Relaxed structures: KNiF3

In KNiF3, every Ni atom was replaced by Fe or Zn. Each began in the structure of KNiF3, and the atoms and the lattice relaxed within its symmetry.

KZnF3 (Pm-3m), relaxed in PBE+U (VASP):
{"group": "Pm-3m", "cell": {"a": 4.074}, "sites": [["F", "3c", 0, 0.5, 0.5], ["K", "1a", 0, 0, 0], ["Zn", "1b", 0.5, 0.5, 0.5]]}

KZnF3 (Pm-3m), held on the lattice of KNiF3, relaxed in PBE+U (VASP):
{"group": "Pm-3m", "cell": {"a": 4.052}, "sites": [["F", "3c", 0, 0.5, 0.5], ["K", "1a", 0, 0, 0], ["Zn", "1b", 0.5, 0.5, 0.5]]}
